Relaxed structures: YLuAl2O6

In YLuAl2O6, every Y atom was replaced by Sc or La. Each began in the structure of YLuAl2O6, and the atoms and the lattice relaxed within its symmetry.

ScLuAl2O6 (P-3m1), unstable to distortion according to a learned potential, relaxed in PBE (VASP):
{"group": "P-3m1", "cell": {"a": 3.316, "c": 11.572}, "sites": [["Al", "2d", "1/3", "2/3", 0.2463], ["Lu", "1b", 0, 0, 0.5], ["O", "2c", 0, 0, 0.2463], ["O", "2d", "1/3", "2/3", 0.0855], ["O", "2d", "1/3", "2/3", 0.4073], ["Sc", "1a", 0, 0, 0]]}

LaLuAl2O6 (P-3m1), held on the lattice of YLuAl2O6, relaxed in PBE (VASP):
{"group": "P-3m1", "cell": {"a": 3.43, "c": 11.483}, "sites": [["Al", "2d", "1/3", "2/3", 0.2622], ["La", "1a", 0, 0, 0], ["Lu", "1b", 0, 0, 0.5], ["O", "2c", 0, 0, 0.2627], ["O", "2d", "1/3", "2/3", 0.1056], ["O", "2d", "1/3", "2/3", 0.4172]]}
